Relaxed structures: BaO2

Films of BaO2 with (100) faces were cut to different thicknesses. Each has the bulk's composition, and bare surfaces. The in-plane lattice was held at the bulk's, and all atoms relaxed.

The (100) surface of BaO2 (I4/mmm), 3.8 Å film, relaxed in HSE06 (VASP):
6
Lattice="3.8027 0 0 0 6.8586 0 0 0 14.8867" pbc="T T F"
O 1.901 0.738 6.549
O 1.901 6.121 6.549
Ba 1.901 3.429 6.884
Ba 0 0 8.003
O 0 2.692 8.338
O 0 4.167 8.338

The (100) surface of BaO2 (I4/mmm), 3.8 Å film, relaxed in PBEsol (VASP):
6
Lattice="3.7733 0 0 0 6.7522 0 0 0 14.8867" pbc="T T F"
O 1.887 0.743 6.528
O 1.887 6.009 6.528
Ba 1.887 3.376 6.888
Ba 0 0 7.999
O 0 2.633 8.358
O 0 4.119 8.358

The (100) surface of BaO2 (I4/mmm), 3.8 Å film, relaxed in r2SCAN (VASP):
6
Lattice="3.8091 0 0 0 6.8586 0 0 0 14.8867" pbc="T T F"
O 1.905 0.75 6.542
O 1.905 6.109 6.542
Ba 1.905 3.429 6.868
Ba 0 0 8.018
O 0 2.68 8.345
O 0 4.179 8.345

The (100) surface of BaO2 (I4/mmm), 3.8 Å film, relaxed in LDA (SIESTA):
6
Lattice="3.7482 0 0 0 6.687 0 0 0 14.8867" pbc="T T F"
O 1.874 0.742 6.528
O 1.874 5.945 6.528
Ba 1.874 3.344 6.873
Ba 0 0 8.013
O 0 2.601 8.359
O 0 4.086 8.359

The (100) surface of BaO2 (I4/mmm), 9.4 Å film, relaxed in HSE06 (VASP):
15
Lattice="3.8027 0 0 0 6.8586 0 0 0 20.5467" pbc="T T F"
O 1.901 0.741 6.545
O 1.901 6.118 6.545
Ba 1.901 3.429 6.652
Ba 0 0 8.237
O 0 2.697 8.31
O 0 4.162 8.31
O 1.901 0.738 10.273
Ba 1.901 3.429 10.273
O 1.901 6.121 10.273
O 0 2.697 12.237
O 0 4.162 12.237
Ba 0 0 12.31
Ba 1.901 3.429 13.895
O 1.901 0.741 14.001
O 1.901 6.118 14.001

The (100) surface of BaO2 (I4/mmm), 9.4 Å film, relaxed in PBEsol (VASP):
15
Lattice="3.7733 0 0 0 6.7522 0 0 0 20.5467" pbc="T T F"
O 1.887 0.744 6.56
O 1.887 6.008 6.56
Ba 1.887 3.376 6.679
Ba 0 0 8.258
O 0 2.638 8.338
O 0 4.114 8.338
O 1.887 0.742 10.273
Ba 1.887 3.376 10.273
O 1.887 6.01 10.273
O 0 2.638 12.208
O 0 4.114 12.208
Ba 0 0 12.289
Ba 1.887 3.376 13.867
O 1.887 0.744 13.987
O 1.887 6.008 13.987

The (100) surface of BaO2 (I4/mmm), 9.4 Å film, relaxed in r2SCAN (VASP):
15
Lattice="3.8091 0 0 0 6.8586 0 0 0 20.5467" pbc="T T F"
O 1.905 0.753 6.535
O 1.905 6.106 6.535
Ba 1.905 3.429 6.64
Ba 0 0 8.245
O 0 2.685 8.316
O 0 4.173 8.316
O 1.905 0.749 10.273
Ba 1.905 3.429 10.273
O 1.905 6.109 10.273
O 0 2.685 12.23
O 0 4.173 12.23
Ba 0 0 12.302
Ba 1.905 3.429 13.907
O 1.905 0.753 14.011
O 1.905 6.106 14.011

The (100) surface of BaO2 (I4/mmm), 9.4 Å film, relaxed in LDA (SIESTA):
15
Lattice="3.7482 0 0 0 6.687 0 0 0 20.5467" pbc="T T F"
O 1.874 0.742 6.59
O 1.874 5.945 6.59
Ba 1.874 3.344 6.699
Ba 0 0 8.289
O 0 2.607 8.365
O 0 4.08 8.365
O 1.874 0.739 10.273
Ba 1.874 3.344 10.273
O 1.874 5.949 10.273
O 0 2.607 12.181
O 0 4.08 12.181
Ba 0 0 12.257
Ba 1.874 3.344 13.848
O 1.874 0.742 13.957
O 1.874 5.945 13.957

The (100) surface of BaO2 (I4/mmm), 15.1 Å film, relaxed in HSE06 (VASP):
24
Lattice="3.8027 0 0 0 6.8586 0 0 0 26.2068" pbc="T T F"
O 1.901 0.74 6.471
O 1.901 6.119 6.471
Ba 1.901 3.429 6.651
Ba 0 0 8.104
O 0 2.696 8.273
O 0 4.162 8.273
O 1.901 0.736 10.243
O 1.901 6.123 10.243
Ba 1.901 3.429 10.367
Ba 0 0 12.037
O 0 2.695 12.152
O 0 4.163 12.152
O 1.901 0.734 14.055
O 1.901 6.125 14.055
Ba 1.901 3.429 14.17
Ba 0 0 15.84
O 0 2.694 15.964
O 0 4.165 15.964
O 1.901 0.733 17.934
O 1.901 6.125 17.934
Ba 1.901 3.429 18.102
Ba 0 0 19.555
O 0 2.69 19.736
O 0 4.169 19.736

The (100) surface of BaO2 (I4/mmm), 15.1 Å film, relaxed in PBEsol (VASP):
24
Lattice="3.7733 0 0 0 6.7522 0 0 0 26.2068" pbc="T T F"
O 1.887 0.744 6.521
O 1.887 6.008 6.521
Ba 1.887 3.376 6.717
Ba 0 0 8.167
O 0 2.637 8.349
O 0 4.115 8.349
O 1.887 0.74 10.256
O 1.887 6.012 10.256
Ba 1.887 3.376 10.391
Ba 0 0 12.052
O 0 2.637 12.177
O 0 4.115 12.177
O 1.887 0.739 14.03
O 1.887 6.013 14.03
Ba 1.887 3.376 14.154
Ba 0 0 15.815
O 0 2.636 15.951
O 0 4.116 15.951
O 1.887 0.739 17.858
O 1.887 6.013 17.858
Ba 1.887 3.376 18.04
Ba 0 0 19.489
O 0 2.632 19.686
O 0 4.12 19.686

The (100) surface of BaO2 (I4/mmm), 15.1 Å film, relaxed in r2SCAN (VASP):
24
Lattice="3.8091 0 0 0 6.8586 0 0 0 26.2068" pbc="T T F"
O 1.905 0.752 6.474
O 1.905 6.106 6.474
Ba 1.905 3.429 6.648
Ba 0 0 8.132
O 0 2.684 8.296
O 0 4.174 8.296
O 1.905 0.747 10.235
O 1.905 6.111 10.235
Ba 1.905 3.429 10.359
Ba 0 0 12.051
O 0 2.684 12.164
O 0 4.175 12.164
O 1.905 0.746 14.043
O 1.905 6.113 14.043
Ba 1.905 3.429 14.156
Ba 0 0 15.848
O 0 2.682 15.971
O 0 4.177 15.971
O 1.905 0.745 17.91
O 1.905 6.114 17.91
Ba 1.905 3.429 18.075
Ba 0 0 19.559
O 0 2.677 19.733
O 0 4.182 19.733

The (100) surface of BaO2 (I4/mmm), 15.1 Å film, relaxed in LDA (SIESTA):
24
Lattice="3.7482 0 0 0 6.687 0 0 0 26.2068" pbc="T T F"
O 1.874 0.742 6.574
O 1.874 5.945 6.574
Ba 1.874 3.344 6.769
Ba 0 0 8.23
O 0 2.606 8.416
O 0 4.081 8.416
O 1.874 0.737 10.262
O 1.874 5.95 10.262
Ba 1.874 3.344 10.41
Ba 0 0 12.066
O 0 2.607 12.203
O 0 4.08 12.203
O 1.874 0.736 14.004
O 1.874 5.951 14.004
Ba 1.874 3.344 14.141
Ba 0 0 15.797
O 0 2.606 15.944
O 0 4.081 15.944
O 1.874 0.737 17.791
O 1.874 5.95 17.791
Ba 1.874 3.344 17.977
Ba 0 0 19.438
O 0 2.601 19.632
O 0 4.086 19.632

The (100) surface of BaO2 (I4/mmm), 20.8 Å film, relaxed in HSE06 (VASP):
33
Lattice="3.8027 0 0 0 6.8586 0 0 0 31.8668" pbc="T T F"
O 1.901 0.739 6.462
O 1.901 6.119 6.462
Ba 1.901 3.429 6.616
Ba 0 0 8.106
O 0 2.696 8.242
O 0 4.162 8.242
O 1.901 0.736 10.227
O 1.901 6.123 10.227
Ba 1.901 3.429 10.309
Ba 0 0 12.063
O 0 2.696 12.115
O 0 4.163 12.115
O 1.901 0.735 14.027
O 1.901 6.124 14.027
Ba 1.901 3.429 14.052
Ba 0 0 15.933
O 0 2.695 15.933
O 0 4.163 15.933
O 1.901 0.735 17.84
Ba 1.901 3.429 17.815
O 1.901 6.124 17.84
Ba 0 0 19.804
O 0 2.696 19.752
O 0 4.163 19.752
O 1.901 0.736 21.64
Ba 1.901 3.429 21.558
O 1.901 6.123 21.64
O 0 2.696 23.625
O 0 4.162 23.625
Ba 0 0 23.76
Ba 1.901 3.429 25.25
O 1.901 0.739 25.405
O 1.901 6.119 25.405

The (100) surface of BaO2 (I4/mmm), 20.8 Å film, relaxed in PBEsol (VASP):
33
Lattice="3.7733 0 0 0 6.7522 0 0 0 31.8668" pbc="T T F"
O 1.887 0.745 6.526
O 1.887 6.007 6.526
Ba 1.887 3.376 6.698
Ba 0 0 8.178
O 0 2.637 8.333
O 0 4.115 8.333
O 1.887 0.74 10.266
O 1.887 6.012 10.266
Ba 1.887 3.376 10.351
Ba 0 0 12.094
O 0 2.638 12.156
O 0 4.115 12.156
O 1.887 0.739 14.041
O 1.887 6.013 14.041
Ba 1.887 3.376 14.065
Ba 0 0 15.933
O 0 2.637 15.933
O 0 4.115 15.933
O 1.887 0.739 17.826
Ba 1.887 3.376 17.802
O 1.887 6.013 17.826
O 0 2.638 19.711
O 0 4.115 19.711
Ba 0 0 19.773
Ba 1.887 3.376 21.516
O 1.887 0.74 21.601
O 1.887 6.012 21.601
O 0 2.637 23.534
O 0 4.115 23.534
Ba 0 0 23.689
Ba 1.887 3.376 25.169
O 1.887 0.745 25.341
O 1.887 6.007 25.341

The (100) surface of BaO2 (I4/mmm), 20.8 Å film, relaxed in r2SCAN (VASP):
33
Lattice="3.8091 0 0 0 6.8586 0 0 0 31.8668" pbc="T T F"
O 1.905 0.753 6.441
O 1.905 6.106 6.441
Ba 1.905 3.429 6.596
Ba 0 0 8.108
O 0 2.685 8.249
O 0 4.174 8.249
O 1.905 0.747 10.212
O 1.905 6.111 10.212
Ba 1.905 3.429 10.291
Ba 0 0 12.06
O 0 2.684 12.117
O 0 4.174 12.117
O 1.905 0.746 14.023
Ba 1.905 3.429 14.046
O 1.905 6.112 14.023
Ba 0 0 15.933
O 0 2.684 15.933
O 0 4.175 15.933
O 1.905 0.746 17.844
Ba 1.905 3.429 17.821
O 1.905 6.112 17.844
Ba 0 0 19.806
O 0 2.684 19.75
O 0 4.174 19.75
Ba 1.905 3.429 21.576
O 1.905 0.747 21.655
O 1.905 6.111 21.655
O 0 2.685 23.618
O 0 4.174 23.618
Ba 0 0 23.759
Ba 1.905 3.429 25.271
O 1.905 0.753 25.425
O 1.905 6.106 25.425

The (100) surface of BaO2 (I4/mmm), 20.8 Å film, relaxed in LDA (SIESTA):
33
Lattice="3.7482 0 0 0 6.687 0 0 0 31.8668" pbc="T T F"
O 1.874 0.743 6.606
O 1.874 5.945 6.606
Ba 1.874 3.344 6.771
Ba 0 0 8.27
O 0 2.607 8.42
O 0 4.08 8.42
O 1.874 0.738 10.301
O 1.874 5.949 10.301
Ba 1.874 3.344 10.394
Ba 0 0 12.134
O 0 2.607 12.196
O 0 4.08 12.196
O 1.874 0.737 14.052
Ba 1.874 3.344 14.081
O 1.874 5.95 14.052
Ba 0 0 15.933
O 0 2.607 15.933
O 0 4.08 15.933
O 1.874 0.737 17.814
Ba 1.874 3.344 17.786
O 1.874 5.95 17.814
Ba 0 0 19.732
O 0 2.607 19.67
O 0 4.08 19.67
Ba 1.874 3.344 21.473
O 1.874 0.738 21.566
O 1.874 5.949 21.566
O 0 2.607 23.447
O 0 4.08 23.447
Ba 0 0 23.597
Ba 1.874 3.344 25.096
O 1.874 0.743 25.261
O 1.874 5.945 25.261
